Relaxed structures: Sn2CGe

Hydrostatic pressure was applied to Sn2CGe. The atoms and the lattice relaxed at each pressure.

Sn2CGe (Pmn21), at 1 GPa, relaxed in PBEsol:
{"group": "Pmn2_1", "cell": {"a": 3.866, "b": 7.969, "c": 5.48}, "sites": [["C", "2a", 0, 0.4009, 0.997], ["Ge", "2a", 0, 0.8629, 0.9924], ["Sn", "2a", 0, 0.1616, 0.7983], ["Sn", "2a", 0, 0.5964, 0.7123]]}

Sn2CGe (Pmn21), at 2 GPa, relaxed in PBEsol:
{"group": "Pmn2_1", "cell": {"a": 3.849, "b": 7.943, "c": 5.456}, "sites": [["C", "2a", 0, 0.4011, 0.9973], ["Ge", "2a", 0, 0.8628, 0.9918], ["Sn", "2a", 0, 0.1615, 0.7987], ["Sn", "2a", 0, 0.5964, 0.7122]]}

Sn2CGe (Pmn21), at 3 GPa, relaxed in PBEsol:
{"group": "Pmn2_1", "cell": {"a": 3.833, "b": 7.92, "c": 5.433}, "sites": [["C", "2a", 0, 0.4012, 0.9976], ["Ge", "2a", 0, 0.8628, 0.9912], ["Sn", "2a", 0, 0.1615, 0.7991], ["Sn", "2a", 0, 0.5963, 0.7121]]}
